Magnetic moments of Mn2Rh7Cu19 (P4/mmm)

The starting structure is that of PdCu3 (P4/mmm), with the Cu on one of its sites replaced by Mn, and Pd replaced by Rh.

Method
VASP relaxed the atoms and the lattice in PBE, with PBE PAW potentials (Mn_pv, Cu, Rh_pv), a 520 eV cutoff, Gaussian smearing of 0.1 eV and 7×7×1 k-points along the computed cell's own vectors. The spins are collinear and spin–orbit coupling is left out, so no moment has an orbital part. An atom's moment is the part within a sphere round it, so the atoms' moments needn't add up to the cell's. In a test, such moments on V to Ni lay typically 0.2 to 0.4 μB from measured ordered moments. In a test, a search of spin orders like the one below ended with antiparallel spins for three in four known antiferromagnets, and with parallel ones for seven in eight ferromagnets.

Computing times, on virtual CPUs of a shared Intel Xeon server
Method | k-points | Work | Runs | Total CPU time
PBE (VASP) | 7×7×1 | 1 cell of 28 atoms, relaxed | 5 | 8.2 h
A total includes any relaxation, mostly from another method's geometry, and further runs for band edges, spin states, other properties or references, whose cells and meshes can differ.

The PBE formation energy is against the pure elements, each relaxed by the same method, and has no fitted corrections. In a test on known compounds, such values lay typically 0.05 eV per atom from measured enthalpies, and over 0.18 in one case of ten. It doesn't show whether the crystal is stable against other compounds.

Results
Property | Method and value
Net spin moment of the 28-atom cell | PBE gives 0.00 μB
Formation energy | PBE gives 0.015 eV/atom
Volume | PBE gives 12.76 Å³ per atom

In PBE the state given has antiparallel spins that cancel, and no gap or one of under 0.1 eV. Its spins started with sizes of 4 μB on Mn. The crystal was first relaxed from a start with parallel spins, and one other pattern of signs was then tried at that geometry. That lay 2 meV per atom of Mn below the first state, so it was relaxed in its turn and is the one given. The first had parallel spins, with a net moment of 8.81 μB for this cell. So small a difference leaves the true order open. The relaxation kept the symmetry of the atoms and their starting spins. Any distortions of under 0.02 Å were then averaged out.

Structure
The crystal is tetragonal (P4/mmm). Its 28-atom cell in fractional coordinates:
a, b, c = 3.69, 3.69, 26.23 Å; α, β, γ = 90°, 90°, 90°
Mn 0 0 0.9263
Mn 0 0 0.0737
Cu 0 0.5 0.1469
Cu 0.5 0.5 0.6417
Cu 0 0 0.7823
Cu 0 0.5 0.2881
Cu 0.5 0 0.7119
Cu 0 0.5 0.8531
Cu 0 0.5 0.5709
Cu 0.5 0 0.1469
Cu 0.5 0 0.4291
Cu 0 0.5 0.7119
Cu 0.5 0 0.8531
Cu 0.5 0 0.5709
Cu 0.5 0.5 0.3583
Cu 0 0.5 0.4291
Cu 0 0 0.2177
Cu 0.5 0 0.2881
Cu 0.5 0.5 0.5
Cu 0.5 0 0
Cu 0 0.5 0
Rh 0 0 0.3585
Rh 0.5 0.5 0.9266
Rh 0 0 0.6415
Rh 0.5 0.5 0.7821
Rh 0 0 0.5
Rh 0.5 0.5 0.0734
Rh 0.5 0.5 0.2179

Spin moments in μB, in the same order of atoms:
PBE: 3.69 −3.69 −0.06 0.00 0.02 0.00 0.00 0.06 0.00 −0.06 0.00 0.00 0.06 0.00 0.00 0.00 −0.02 0.00 0.00 0.00 0.00 0.00 0.24 0.00 0.09 0.00 −0.24 −0.09